Relaxed structures: Zr3Ti4NiSi8

One point defect at a time was put into Zr3Ti4NiSi8: Ti vacancy (7-fold site); Zr vacancy (site 2 of 3). The perfect cell has 32 atoms. Its lattice was held, and the atoms relaxed.

A neutral Ti vacancy (7-fold site) in Zr3Ti4NiSi8 (Pm), 32-atom cell, relaxed in r2SCAN:
31
Lattice="-5.1272 3.712 0.1512 5.1272 3.712 -0.1512 0.3923 3.712 -13.0448" pbc="T T T"
Si -1.52 5.581 -12.86
Si -1.52 9.267 -12.86
Zr 0.995 5.565 -12.043
Zr 0.995 9.283 -12.043
Ti 3.548 7.424 -11.127
Si 1.018 3.712 -10.066
Si 1.106 7.424 -10.12
Si -0.421 5.603 -9.582
Si -0.421 9.245 -9.582
Zr 2.292 5.576 -8.548
Zr -2.835 5.56 -8.397
Zr -0.223 3.712 -7.534
Zr -0.197 7.424 -7.527
Si 2.307 3.712 -6.58
Si 2.307 7.424 -6.57
Si 3.691 5.566 -5.865
Si -1.436 5.57 -5.714
Ti 1.096 5.562 -5.266
Ti -4.031 5.573 -5.115
Ni 3.037 3.712 -4.212
Ni -2.089 3.712 -4.058
Si 0.671 7.424 -3.652
Si 0.701 3.712 -3.634
Si -0.871 1.859 -3.233
Si -0.871 5.565 -3.233
Ti 1.796 5.586 -2.316
Ti -3.331 5.55 -2.164
Ti 4.35 3.712 -1.54
Ti -0.735 3.712 -1.371
Si 1.798 3.712 -0.558
Si -3.367 3.712 -0.364

A neutral Ti vacancy (7-fold site) in Zr3Ti4NiSi8 (Pm), 32-atom cell, relaxed in PBEsol:
31
Lattice="-5.1018 3.6995 0.1594 5.1018 3.6995 -0.1594 0.4144 3.6995 -12.9305" pbc="T T T"
Si -1.485 5.571 -12.727
Si -1.485 9.227 -12.727
Zr 1.018 5.547 -11.943
Zr 1.018 9.251 -11.943
Ti 3.561 7.399 -11.04
Si 1.058 3.7 -9.989
Si 1.14 7.399 -10.036
Si -0.402 5.59 -9.512
Si -0.402 9.208 -9.512
Zr 2.308 5.56 -8.477
Zr -2.794 5.539 -8.318
Zr -0.197 3.7 -7.48
Zr -0.171 7.399 -7.465
Si 2.321 3.7 -6.535
Si 2.324 7.399 -6.524
Si 3.719 5.548 -5.836
Si -1.383 5.551 -5.677
Ti 1.129 5.546 -5.231
Ti -3.973 5.553 -5.072
Ni 3.005 3.7 -4.149
Ni -2.094 3.7 -3.988
Si 0.672 3.7 -3.615
Si 0.643 7.399 -3.632
Si -0.89 1.852 -3.179
Si -0.89 5.547 -3.179
Ti 1.765 5.567 -2.299
Ti -3.337 5.532 -2.139
Ti 4.319 3.7 -1.519
Ti -0.745 3.7 -1.349
Si 1.781 3.7 -0.557
Si -3.364 3.7 -0.358

A neutral Zr vacancy (site 2 of 3) in Zr3Ti4NiSi8 (Pm), 32-atom cell, relaxed in r2SCAN:
31
Lattice="-5.1272 3.712 0.1512 5.1272 3.712 -0.1512 0.3923 3.712 -13.0448" pbc="T T T"
Si -1.509 5.565 -12.885
Si -1.509 9.283 -12.885
Zr 1.005 5.579 -12.04
Zr 1.005 9.268 -12.04
Ti 3.602 7.424 -11.162
Ti -1.591 7.424 -10.998
Si 1.074 3.712 -10.106
Si 1.159 7.424 -10.068
Si -0.326 5.618 -9.487
Si -0.326 9.229 -9.487
Zr 2.351 5.541 -8.567
Zr -2.776 5.595 -8.416
Zr -0.231 3.712 -7.526
Si 2.312 3.712 -6.577
Si 2.177 7.424 -6.593
Si 3.667 5.606 -5.881
Si -1.46 5.53 -5.73
Ti 1.069 5.539 -5.273
Ti -4.059 5.597 -5.122
Ni 3.018 3.712 -4.21
Ni -2.073 3.712 -4.097
Si 0.669 7.424 -3.683
Si 0.658 3.712 -3.615
Si -0.91 1.85 -3.229
Si -0.91 5.574 -3.229
Ti 1.758 5.594 -2.305
Ti -3.369 5.542 -2.153
Ti 4.365 3.712 -1.501
Ti -0.774 3.712 -1.335
Si 1.783 3.712 -0.567
Si -3.356 3.712 -0.384

A neutral Zr vacancy (site 2 of 3) in Zr3Ti4NiSi8 (Pm), 32-atom cell, relaxed in PBEsol:
31
Lattice="-5.1018 3.6995 0.1594 5.1018 3.6995 -0.1594 0.4144 3.6995 -12.9305" pbc="T T T"
Si -1.474 5.544 -12.762
Si -1.474 9.254 -12.762
Zr 1.026 5.563 -11.933
Zr 1.026 9.235 -11.933
Ti 3.614 7.399 -11.06
Ti -1.554 7.399 -10.895
Si 1.098 3.7 -10.017
Si 1.195 7.399 -9.982
Si -0.298 5.608 -9.395
Si -0.298 9.19 -9.395
Zr 2.37 5.52 -8.499
Zr -2.732 5.579 -8.34
Zr -0.208 3.7 -7.465
Si 2.156 7.399 -6.566
Si 2.321 3.7 -6.533
Si 3.682 5.594 -5.852
Si -1.42 5.504 -5.693
Ti 1.094 5.513 -5.238
Ti -4.008 5.586 -5.079
Ni 2.997 3.7 -4.156
Ni -2.075 3.7 -4.05
Si 0.642 7.399 -3.672
Si 0.652 3.7 -3.585
Si -0.919 1.849 -3.179
Si -0.919 5.55 -3.179
Ti 1.738 5.585 -2.291
Ti -3.364 5.514 -2.132
Ti 4.336 3.7 -1.49
Ti -0.779 3.7 -1.313
Si 1.759 3.7 -0.571
Si -3.353 3.7 -0.369
